Hexagonal V4ZnPbC2 from first principles

This crystal was modelled from Ti4ZnPbC2 (P-6m2; itself made from Ti2AlC by substitution) by replacing Ti by V.

Method
We optimised the atoms and lattice with plane-wave PBE in GPAW, keeping the symmetry. For comparison we relaxed it with the machine-learned potential MACE-MPA-0.

Computing times, on virtual CPUs of a shared server
Method | k-points | One run
PBE (GPAW) | 14×14×3 | 3.5 min on 2 CPUs
MACE-MPA-0 | n/a | under 1 s on 1 CPU
One run is the wall time to compute the 8-atom cell from scratch, at fixed geometry with those k-points, plus any analysis of its bands, orbitals and charges, which differs between methods.

The density of states is a broadened average over interpolated bands, and can be 20% or more from the value at the Fermi level itself. The formation energy's elemental references include diamond-cubic C.

Structure
The crystal is hexagonal (P-6m2). Its primitive cell in POSCAR format:
V4ZnPbC2
1.0
1.5282 0 2.647
1.5282 0 -2.647
0 13.1634 0
C V Zn Pb
2 4 1 1
Direct
0.6667 0.3333 0.7406
0.6667 0.3333 0.2594
0 0 0.8196
0.3333 0.6667 0.337
0.3333 0.6667 0.663
0 0 0.1804
0 0 0.5
0.3333 0.6667 0

Properties
Property | PBE | MACE-MPA-0
Formation energy (eV/atom) | −0.254 | −0.265
Volume per atom (Å³) | 13.31 | 13.21
Bulk modulus (GPa) | n/a | 159
Density of states at E_F (states/eV per atom) | 0.78 | n/a

It has no band gap in PBE, and the states at the Fermi level are mainly V d.

Stability
At 0 K, MACE-MPA-0 finds no imaginary vibration in a supercell of 32 atoms.